Relaxed structures: Hf3SSe5

Sheets with different numbers of layers were taken from layered Hf3SSe5, stacked as in the bulk. Each sheet stands free in vacuum, and its atoms and in-plane lattice relaxed.

Hf3SSe5 (Cm), relaxed in r2SCAN+D3(BJ):
{"group": "Cm", "cell": {"a": 13.93, "b": 3.733, "c": 8.933, "beta": 106.09}, "sites": [["Hf", "2a", 0.1659, 0.5, 0.3375], ["Hf", "2a", 0.3306, 0, 0.6657], ["Hf", "2a", 0.4994, 0.5, 0.0008], ["S", "2a", 0.146, 0, 0.5202], ["Se", "2a", 0.0274, 0.5, 0.8046], ["Se", "2a", 0.1946, 0, 0.1392], ["Se", "2a", 0.3027, 0.5, 0.8618], ["Se", "2a", 0.3625, 0.5, 0.4721], ["Se", "2a", 0.4709, 0, 0.198]]}

A sheet of Hf3SSe5 (Cm), 1 layer, relaxed in r2SCAN+D3(BJ):
9
Lattice="3.7434 0 0 -1.8717 9.704 0 0 0 16.1949" pbc="T T F"
Se 0 4.301 6.518
Se 1.872 7.559 6.535
Se 1.872 1.076 6.561
Hf 1.872 3.259 8.11
Hf 0 6.449 8.102
Hf 1.872 9.701 8.12
S 1.872 5.399 9.472
Se 0 2.178 9.674
Se 0 8.598 9.679

A sheet of Hf3SSe5 (Cm), 2 layers, relaxed in r2SCAN+D3(BJ):
18
Lattice="3.7394 0 0 -1.8697 9.694 0 0 0 22.2451" pbc="T T F"
Se 0 4.304 6.449
Se 1.87 1.082 6.478
Se 1.87 7.543 6.466
Hf 0 -0.001 8.033
Hf 1.87 3.259 8.039
Hf 0 6.444 8.043
S 1.87 5.392 9.416
Se 0 2.174 9.594
Se 0 8.6 9.598
Se 1.87 7.527 12.645
Se 1.87 1.085 12.661
Se 0 4.313 12.674
Hf 1.87 3.231 14.233
Hf 0 6.487 14.234
Hf 1.87 9.675 14.231
S 0 8.625 15.6
Se 0 2.133 15.798
Se 1.87 5.404 15.798

A sheet of Hf3SSe5 (Cm), 3 layers, relaxed in r2SCAN+D3(BJ):
27
Lattice="3.7393 0 0 -1.8697 9.6935 0 0 0 28.2953" pbc="T T F"
Se 1.87 1.081 6.442
Se 0 4.302 6.414
Se 1.87 7.54 6.431
Hf 1.87 3.257 8.003
Hf 0 6.442 8.008
Hf 1.87 9.691 7.996
S 1.87 5.39 9.381
Se 0 2.172 9.557
Se 0 8.599 9.561
Se 1.87 1.078 12.596
Se 0 4.322 12.594
Se 1.87 7.535 12.579
Hf 1.87 3.234 14.146
Hf 0 6.491 14.163
Hf 1.87 9.676 14.172
S 0 8.624 15.543
Se 0 2.146 15.714
Se 1.87 5.403 15.715
Se 1.87 1.068 18.732
Se 0 4.32 18.748
Se 1.87 7.548 18.761
Hf 0 0.028 20.32
Hf 1.87 3.216 20.318
Hf 0 6.466 20.319
S 0 2.165 21.686
Se 1.87 5.368 21.884
Se 0 8.639 21.884

A sheet of Hf3SSe5 (Cm), 3 layers, relaxed in PBE+D3(BJ):
27
Lattice="3.712 0 0 -1.856 9.6109 0 0 0 28.2953" pbc="T T F"
Se 1.856 1.072 6.509
Se 0 4.266 6.488
Se 1.856 7.471 6.503
Hf 1.856 3.228 8.107
Hf 0 6.386 8.116
Hf 1.856 9.607 8.093
S 1.856 5.344 9.51
Se 0 2.15 9.686
Se 0 8.53 9.689
Se 1.856 1.064 12.569
Se 0 4.286 12.561
Se 1.856 7.472 12.553
Hf 1.856 3.207 14.142
Hf 0 6.435 14.165
Hf 1.856 9.593 14.179
S 0 8.55 15.571
Se 0 2.132 15.741
Se 1.856 5.355 15.742
Se 1.856 1.06 18.605
Se 0 4.281 18.62
Se 1.856 7.485 18.627
Hf 0 0.027 20.219
Hf 1.856 3.19 20.222
Hf 0 6.412 20.214
S 0 2.149 21.611
Se 1.856 5.327 21.812
Se 0 8.564 21.812
